Relaxed structures: In5AlSb6

In In5AlSb6, one In atom in 10 (site 1 of 5) was replaced by Si, Zn or Cd. All runs used one cell of 24 atoms, in which the atoms and the lattice relaxed.

In5AlSb6 (P1), relaxed in PBE (VASP):
24
Lattice="-2.6951 -4.6366 7.6001 2.6945 -4.6346 -7.5991 12.0776 2.3186 -0.0176" pbc="T T T"
In 14.743 -2.316 -7.605
Sb 5.382 -4.637 -6.636
In 5.4 -4.635 -3.78
In 9.398 -2.316 -3.82
Sb 4.013 -2.318 -2.864
Sb 12.082 -2.316 -2.857
Sb 8.068 -4.634 -2.748
In 4.066 -6.956 -0.009
Al 8.046 -4.634 -0.016
In 4.067 -2.32 -0.009
In 12.048 -2.317 -0.005
Al 8.047 0.002 -0.016
Sb 6.817 -6.952 0.877
Sb 10.61 -4.634 0.888
Sb 6.817 -2.316 0.876
Sb 10.61 0.001 0.887
Sb 2.687 -4.638 0.964
In 10.711 -4.635 3.747
In 10.711 0 3.746
In 2.705 -4.636 3.82
In 6.704 -2.317 3.78
Sb 1.318 -2.319 4.735
Sb 9.387 -2.317 4.743
Sb 5.373 -4.635 4.852

Si substituting for In (site 1 of 5) in In5AlSb6 (P1), 1 in 10, relaxed in PBE (VASP):
24
Lattice="-2.6763 -4.628 7.5443 2.6893 -4.6462 -7.5509 12.0061 2.3016 -0.0207" pbc="T T T"
In 5.313 -4.643 -3.803
In 13.342 -4.638 -3.807
In 9.327 -2.34 -3.808
In 13.335 -0.038 -3.81
Sb 7.99 -4.652 -2.775
Sb 4.008 -2.321 -2.835
Sb 11.999 -2.341 -2.849
In 3.996 -6.975 -0.024
Si 11.954 -6.961 -0.018
Al 8.001 -4.684 -0.048
In 0.011 -4.631 0.007
In 4.074 -2.305 0.015
Al 8.042 0.026 -0.021
Sb 6.757 -6.984 0.849
Sb 10.622 -4.751 0.822
Sb 10.649 0.095 0.836
Sb 6.871 -2.317 0.894
Sb 2.486 -0.015 0.869
Sb 2.71 -4.632 0.956
In 2.703 -4.643 3.797
In 6.678 -2.319 3.798
Sb 1.323 -2.331 4.689
Sb 5.36 -4.647 4.813
Sb 9.353 -2.333 4.856

Zn substituting for In (site 1 of 5) in In5AlSb6 (P1), 1 in 10, relaxed in PBE (VASP):
24
Lattice="-2.6704 -4.6097 7.5342 2.6648 -4.5667 -7.5098 12.0187 2.3013 -0.0015" pbc="T T T"
Zn 14.656 -2.268 -7.484
Sb 5.175 -4.566 -6.619
In 5.375 -4.581 -3.781
In 9.364 -2.282 -3.755
Sb 3.96 -6.858 -2.816
Sb 3.967 -2.291 -2.825
Sb 12.036 -2.276 -2.795
Sb 8.012 -4.579 -2.705
In 4.024 -6.926 0.039
Al 8.033 -4.589 0.022
In 4.045 -2.252 0.033
Al 8.053 0.005 0.019
In 11.944 -2.291 0.061
Sb 10.626 0.128 0.846
Sb 6.771 -6.882 0.893
Sb 10.613 -4.698 0.853
Sb 6.797 -2.285 0.895
Sb 2.657 -4.583 0.954
In 10.645 -4.554 3.707
In 10.645 -0.054 3.694
In 2.698 -4.6 3.803
In 6.739 -2.303 3.783
Sb 5.354 -4.588 4.829
Sb 9.354 -2.297 4.876

Cd substituting for In (site 1 of 5) in In5AlSb6 (P1), 1 in 10, relaxed in PBE (VASP):
24
Lattice="-2.6822 -4.6275 7.5585 2.6762 -4.6126 -7.5515 12.1083 2.3176 0.016" pbc="T T T"
Cd 2.682 -4.614 -7.499
Sb 5.351 -4.605 -6.601
In 5.429 -4.616 -3.757
In 9.423 -2.302 -3.765
Sb 3.993 -6.914 -2.841
Sb 3.997 -2.313 -2.846
Sb 12.111 -2.298 -2.808
Sb 8.084 -4.616 -2.703
In 4.091 -6.945 0.025
Al 8.08 -4.605 0.028
In 4.073 -2.292 0.018
Al 8.072 -0.008 0.017
In 12.05 -2.302 0.057
Sb 6.839 -6.921 0.894
Sb 10.637 -4.641 0.894
Sb 6.814 -2.31 0.882
Sb 10.632 0.04 0.886
Sb 2.675 -4.62 0.952
In 10.739 -4.59 3.743
In 10.739 -0.029 3.737
In 2.714 -4.622 3.813
In 6.758 -2.313 3.779
Sb 5.388 -4.616 4.839
Sb 9.408 -2.308 4.794
